Trigonal TiTa5Al2C4 from first principles

The starting structure is that of Ta3AlC2 (P6_3/mmc), with 1/6 of the Ta replaced by Ti in one ordered arrangement.

How was it computed?
The geometry is from r2SCAN (our DFT code, 500 eV cutoff) under symmetry constraints. Values from PBEsol (our DFT code), the machine-learned potential PET-MAD-S 1.6 and the hybrid HSE06 (our DFT code) follow a separate relaxation.

Computing times, on virtual CPUs of a shared AMD EPYC server
Method | k-points | One run
r2SCAN (our DFT code) | 12×12×2 | 58 s on 1 CPU
r2SCAN (VASP) | 12×12×2 | not given
PBEsol (our DFT code) | 12×12×2 | 34 s on 1 CPU
r2SCAN+SOC (our DFT code) | 12×12×2 | 1.9 min on 1 CPU
HSE06 (our DFT code) | 11×11×2 | 46 s on 6 CPUs
PET-MAD-S 1.6 | n/a | under 1 s on 1 CPU
PBEsol+DMFT (w2dynamics) | 14×14×2 | not given
One run is the wall time to compute the 12-atom cell from scratch, at fixed geometry with those k-points, plus any analysis of its bands, orbitals and charges, which differs between methods. DMFT's k-points and times are for primitive cells, which can have fewer atoms, and one run covers its bands and all the iterations of its loop.

The formation energy's elemental references include diamond-cubic C. HSE06 tends to make a metal's bands too wide and its moments too large, so a GGA is often nearer to measurement. The density of states is a broadened average over interpolated bands, and can be 20% or more from the value at the Fermi level itself.

What does the calculation predict?
Property | Method and value
Formation energy (eV/atom) | r2SCAN gives −0.747, PBEsol gives −0.695, PET-MAD-S 1.6 gives −0.729, HSE06 gives −0.774
Bulk modulus (GPa) | PBEsol gives 226, PET-MAD-S 1.6 gives 150, HSE06 gives 235
Density of states within 0.4 eV of E_F (states/eV per atom) | r2SCAN gives 0.23, PBEsol gives 0.25, HSE06 gives 0.19
Shear modulus (GPa) | PBEsol gives 156, PET-MAD-S 1.6 gives 106, HSE06 gives 165

What is known of its stability?
At 0 K, PBEsol finds no imaginary vibration at the zone centre.

Where are the atoms?
The crystal is trigonal (P-3m1). Its primitive cell in extended XYZ format, in Å:
12
Lattice="3.0841 0 0 -1.542 2.6709 0 0 0 19.0224" pbc="T T T"
C 1.542 0.89 8.201
C 1.542 0.89 1.277
C 0 1.781 10.821
C 0 1.781 17.746
Al 0 0 4.71
Al 0 0 14.312
Ti 0 0 0
Ta 0 1.781 2.483
Ta 1.542 0.89 12.089
Ta 0 1.781 6.934
Ta 1.542 0.89 16.539
Ta 0 0 9.511